Relaxed structures: PaP2

In PaP2, one Pa atom in 8 was replaced by Sr, Y or W. All runs used one cell of 24 atoms, in which the atoms and the lattice relaxed.

Sr substituting for Pa in PaP2 (P4/nmm), 1 in 8, relaxed in r2SCAN:
{"group": "I4mm", "cell": {"a": 7.779, "c": 16.071}, "sites": [["P", "2a", 0, 0, 0.3281], ["P", "2a", 0, 0, 0.8203], ["P", "4b", 0, 0.5, 0.3181], ["P", "8c", 0.238, 0.238, 0.6833], ["P", "8d", 0, 0.2882, 0.4985], ["P", "8d", 0, 0.2894, 0.998], ["Pa", "2a", 0, 0, 0.6305], ["Pa", "4b", 0, 0.5, 0.1474], ["Pa", "8c", 0.2496, 0.2496, 0.8594], ["Sr", "2a", 0, 0, 0.133]]}

Sr substituting for Pa in PaP2 (P4/nmm), 1 in 8, relaxed in PBEsol:
{"group": "I4mm", "cell": {"a": 7.694, "c": 15.714}, "sites": [["P", "2a", 0, 0, 0.3295], ["P", "2a", 0, 0, 0.8197], ["P", "4b", 0, 0.5, 0.3206], ["P", "8c", 0.239, 0.239, 0.6816], ["P", "8d", 0, 0.283, 0.4985], ["P", "8d", 0, 0.2844, 0.998], ["Pa", "2a", 0, 0, 0.6302], ["Pa", "4b", 0, 0.5, 0.1476], ["Pa", "8c", 0.2495, 0.2495, 0.859], ["Sr", "2a", 0, 0, 0.1355]]}

Y substituting for Pa in PaP2 (P4/nmm), 1 in 8, relaxed in r2SCAN:
{"group": "I4mm", "cell": {"a": 7.713, "c": 15.968}, "sites": [["P", "2a", 0, 0, 0.3219], ["P", "2a", 0, 0, 0.8179], ["P", "4b", 0, 0.5, 0.3192], ["P", "8c", 0.246, 0.246, 0.682], ["P", "8d", 0, 0.2806, 0.9993], ["P", "8d", 0, 0.282, 0.4998], ["Pa", "2a", 0, 0, 0.6301], ["Pa", "4b", 0, 0.5, 0.147], ["Pa", "8c", 0.2499, 0.2499, 0.3603], ["Y", "2a", 0, 0, 0.1321]]}

Y substituting for Pa in PaP2 (P4/nmm), 1 in 8, relaxed in PBEsol:
{"group": "I4mm", "cell": {"a": 7.635, "c": 15.612}, "sites": [["P", "2a", 0, 0, 0.3232], ["P", "2a", 0, 0, 0.8184], ["P", "4b", 0, 0.5, 0.3214], ["P", "8c", 0.2466, 0.2466, 0.6802], ["P", "8d", 0, 0.2744, 0.9993], ["P", "8d", 0, 0.2757, 0.4998], ["Pa", "2a", 0, 0, 0.6323], ["Pa", "4b", 0, 0.5, 0.1466], ["Pa", "8c", 0.2499, 0.2499, 0.3595], ["Y", "2a", 0, 0, 0.1351]]}

W substituting for Pa in PaP2 (P4/nmm), 1 in 8, relaxed in r2SCAN:
{"group": "I4mm", "cell": {"a": 7.624, "c": 15.648}, "sites": [["P", "2a", 0, 0, 0.3025], ["P", "2a", 0, 0, 0.8207], ["P", "4b", 0, 0.5, 0.3182], ["P", "8c", 0.2361, 0.2361, 0.1798], ["P", "8d", 0, 0.2187, 0.5021], ["P", "8d", 0, 0.2208, 0.0045], ["Pa", "2a", 0, 0, 0.6488], ["Pa", "4b", 0, 0.5, 0.1303], ["Pa", "8c", 0.2493, 0.2493, 0.8629], ["W", "2a", 0, 0, 0.1337]]}

W substituting for Pa in PaP2 (P4/nmm), 1 in 8, relaxed in PBEsol:
{"group": "I4mm", "cell": {"a": 7.539, "c": 15.422}, "sites": [["P", "2a", 0, 0, 0.3034], ["P", "2a", 0, 0, 0.8229], ["P", "4b", 0, 0.5, 0.3186], ["P", "8c", 0.2354, 0.2354, 0.1785], ["P", "8d", 0, 0.2221, 0.5025], ["P", "8d", 0, 0.2246, 0.0039], ["Pa", "2a", 0, 0, 0.6499], ["Pa", "4b", 0, 0.5, 0.1326], ["Pa", "8c", 0.2496, 0.2496, 0.8622], ["W", "2a", 0, 0, 0.133]]}
